Relaxed structures: PtSn

Shear strain was applied to PtSn between [11-20] and [1-100]. The strain is the decrease of the right angle between them, in hundredths of a radian. Only the atoms relaxed in the strained cells.

PtSn (P63/mmc), relaxed in MS-PBEl (VASP):
{"group": "P6_3/mmc", "cell": {"a": 4.131, "c": 5.426}, "sites": [["Pt", "2a", 0, 0, 0], ["Sn", "2c", "1/3", "2/3", 0.25]]}

PtSn (P63/mmc), +1.2% shear strain between [11-20] and [1-100], relaxed in r2SCAN (VASP):
{"group": "P2_1/m", "cell": {"a": 4.12, "b": 5.483, "c": 4.141, "beta": 119.48}, "sites": [["Pt", "2a", 0, 0, 0], ["Sn", "2e", 0.3334, 0.75, 0.6634]]}

PtSn (P63/mmc), +1.2% shear strain between [11-20] and [1-100], relaxed in PBEsol (VASP):
{"group": "P2_1/m", "cell": {"a": 4.103, "b": 5.441, "c": 4.125, "beta": 119.48}, "sites": [["Pt", "2a", 0, 0, 0], ["Sn", "2e", 0.3334, 0.75, 0.6635]]}

PtSn (P63/mmc), +1.2% shear strain between [11-20] and [1-100], relaxed in MS-PBEl (VASP):
{"group": "P2_1/m", "cell": {"a": 4.11, "b": 5.425, "c": 4.132, "beta": 119.48}, "sites": [["Pt", "2a", 0, 0, 0], ["Sn", "2e", 0.3329, 0.75, 0.6626]]}

PtSn (P63/mmc), +1.2% shear strain between [11-20] and [1-100], relaxed in LDA (SIESTA):
{"group": "P2_1/m", "cell": {"a": 4.094, "b": 5.403, "c": 4.116, "beta": 119.48}, "sites": [["Pt", "2a", 0, 0, 0], ["Sn", "2e", 0.3333, 0.75, 0.6633]]}

PtSn (P63/mmc), +2.4% shear strain between [11-20] and [1-100], relaxed in r2SCAN (VASP):
{"group": "P2_1/m", "cell": {"a": 4.098, "b": 5.483, "c": 4.141, "beta": 118.97}, "sites": [["Pt", "2a", 0, 0, 0], ["Sn", "2e", 0.3334, 0.75, 0.6603]]}

PtSn (P63/mmc), +2.4% shear strain between [11-20] and [1-100], relaxed in PBEsol (VASP):
{"group": "P2_1/m", "cell": {"a": 4.082, "b": 5.441, "c": 4.125, "beta": 118.97}, "sites": [["Pt", "2a", 0, 0, 0], ["Sn", "2e", 0.3334, 0.75, 0.6603]]}

PtSn (P63/mmc), +2.4% shear strain between [11-20] and [1-100], relaxed in MS-PBEl (VASP):
{"group": "P2_1/m", "cell": {"a": 4.089, "b": 5.425, "c": 4.132, "beta": 118.97}, "sites": [["Pt", "2a", 0, 0, 0], ["Sn", "2e", 0.3326, 0.75, 0.6597]]}

PtSn (P63/mmc), +2.4% shear strain between [11-20] and [1-100], relaxed in LDA (SIESTA):
{"group": "P2_1/m", "cell": {"a": 4.073, "b": 5.403, "c": 4.116, "beta": 118.97}, "sites": [["Pt", "2a", 0, 0, 0], ["Sn", "2e", 0.3334, 0.75, 0.6601]]}

PtSn (P63/mmc), +3.6% shear strain between [11-20] and [1-100], relaxed in r2SCAN (VASP):
{"group": "P2_1/m", "cell": {"a": 4.077, "b": 5.483, "c": 4.142, "beta": 118.44}, "sites": [["Pt", "2a", 0, 0, 0], ["Sn", "2e", 0.3336, 0.75, 0.6573]]}

PtSn (P63/mmc), +3.6% shear strain between [11-20] and [1-100], relaxed in PBEsol (VASP):
{"group": "P2_1/m", "cell": {"a": 4.061, "b": 5.441, "c": 4.125, "beta": 118.44}, "sites": [["Pt", "2a", 0, 0, 0], ["Sn", "2e", 0.3336, 0.75, 0.6573]]}

PtSn (P63/mmc), +3.6% shear strain between [11-20] and [1-100], relaxed in MS-PBEl (VASP):
{"group": "P2_1/m", "cell": {"a": 4.067, "b": 5.425, "c": 4.132, "beta": 118.44}, "sites": [["Pt", "2a", 0, 0, 0], ["Sn", "2e", 0.3326, 0.75, 0.6574]]}

PtSn (P63/mmc), +3.6% shear strain between [11-20] and [1-100], relaxed in LDA (SIESTA):
{"group": "P2_1/m", "cell": {"a": 4.052, "b": 5.403, "c": 4.116, "beta": 118.44}, "sites": [["Pt", "2a", 0, 0, 0], ["Sn", "2e", 0.3336, 0.75, 0.657]]}
